Relaxed structures: ZrS

In ZrS, every S atom was replaced by O, Se or Te. Each began in the structure of ZrS, and the atoms and the lattice relaxed within its symmetry.

ZrS (P4/nmm), relaxed in AM05+SOC (VASP):
{"group": "P4/nmm", "origin": 2, "cell": {"a": 3.57, "c": 5.42}, "sites": [["S", "2c", 0.25, 0.25, 0.2965], ["Zr", "2c", 0.25, 0.25, 0.8099]]}

ZrS (P4/nmm), relaxed in r2SCAN-L (VASP):
{"group": "P4/nmm", "origin": 2, "cell": {"a": 3.6, "c": 5.56}, "sites": [["S", "2c", 0.25, 0.25, 0.2991], ["Zr", "2c", 0.25, 0.25, 0.8144]]}

ZrS (P4/nmm), relaxed in optB88-vdW (CP2K):
{"group": "P4/nmm", "origin": 2, "cell": {"a": 3.626, "c": 5.525}, "sites": [["S", "2c", 0.25, 0.25, 0.2969], ["Zr", "2c", 0.25, 0.25, 0.8104]]}

ZrO (P4/nmm), relaxed in PBEsol (our DFT code):
{"group": "P4/nmm", "origin": 2, "cell": {"a": 3.066, "c": 5.334}, "sites": [["O", "2c", 0.25, 0.25, 0.3431], ["Zr", "2c", 0.25, 0.25, 0.7673]]}

ZrO (P4/nmm), relaxed in r2SCAN (our DFT code):
{"group": "P4/nmm", "origin": 2, "cell": {"a": 3.081, "c": 5.42}, "sites": [["O", "2c", 0.25, 0.25, 0.3458], ["Zr", "2c", 0.25, 0.25, 0.7673]]}

ZrO (P4/nmm), relaxed in r2SCAN-L (VASP):
{"group": "P4/nmm", "origin": 2, "cell": {"a": 3.087, "c": 5.421}, "sites": [["O", "2c", 0.25, 0.25, 0.3458], ["Zr", "2c", 0.25, 0.25, 0.7678]]}

ZrO (P4/nmm), relaxed in HSE06 (our DFT code):
{"group": "P4/nmm", "origin": 2, "cell": {"a": 3.067, "c": 5.408}, "sites": [["O", "2c", 0.25, 0.25, 0.3473], ["Zr", "2c", 0.25, 0.25, 0.7676]]}

ZrSe (P4/nmm), relaxed in r2SCAN-L (VASP):
{"group": "P4/nmm", "origin": 2, "cell": {"a": 3.649, "c": 6.321}, "sites": [["Se", "2c", 0.25, 0.25, 0.304], ["Zr", "2c", 0.25, 0.25, 0.8468]]}

ZrSe (P4/nmm), relaxed in HSE06 (our DFT code):
{"group": "P4/nmm", "origin": 2, "cell": {"a": 3.623, "c": 6.2}, "sites": [["Se", "2c", 0.25, 0.25, 0.3098], ["Zr", "2c", 0.25, 0.25, 0.8435]]}

ZrTe (P4/nmm), relaxed in AM05+SOC (VASP):
{"group": "P4/nmm", "origin": 2, "cell": {"a": 3.752, "c": 6.781}, "sites": [["Te", "2c", 0.25, 0.25, 0.3119], ["Zr", "2c", 0.25, 0.25, 0.8648]]}

ZrTe (P4/nmm), relaxed in r2SCAN-L (VASP) (doubtful: it relaxed to a cell whose proportions differ from the given one's by over 8%):
{"group": "P4/nmm", "origin": 2, "cell": {"a": 3.789, "c": 7.379}, "sites": [["Te", "2c", 0.25, 0.25, 0.2918], ["Zr", "2c", 0.25, 0.25, 0.8785]]}

ZrTe (P4/nmm), relaxed in HSE06 (our DFT code):
{"group": "P4/nmm", "origin": 2, "cell": {"a": 3.77, "c": 7.15}, "sites": [["Te", "2c", 0.25, 0.25, 0.2984], ["Zr", "2c", 0.25, 0.25, 0.874]]}

ZrTe (P4/nmm), relaxed in optB88-vdW (CP2K):
{"group": "P4/nmm", "origin": 2, "cell": {"a": 3.813, "c": 7.304}, "sites": [["Te", "2c", 0.25, 0.25, 0.2985], ["Zr", "2c", 0.25, 0.25, 0.8772]]}

ZrSe (P4/nmm), held on the lattice of ZrS, relaxed in PBEsol (our DFT code):
{"group": "P4/nmm", "origin": 2, "cell": {"a": 3.579, "c": 5.397}, "sites": [["Se", "2c", 0.25, 0.25, 0.3184], ["Zr", "2c", 0.25, 0.25, 0.8221]]}

ZrSe (P4/nmm), held on the lattice of ZrS, relaxed in r2SCAN-L (VASP):
{"group": "P4/nmm", "origin": 2, "cell": {"a": 3.6, "c": 5.561}, "sites": [["Se", "2c", 0.25, 0.25, 0.3203], ["Zr", "2c", 0.25, 0.25, 0.826]]}

ZrSe (P4/nmm), held on the lattice of ZrS, relaxed in HSE06 (our DFT code):
{"group": "P4/nmm", "origin": 2, "cell": {"a": 3.579, "c": 5.517}, "sites": [["Se", "2c", 0.25, 0.25, 0.3199], ["Zr", "2c", 0.25, 0.25, 0.8261]]}
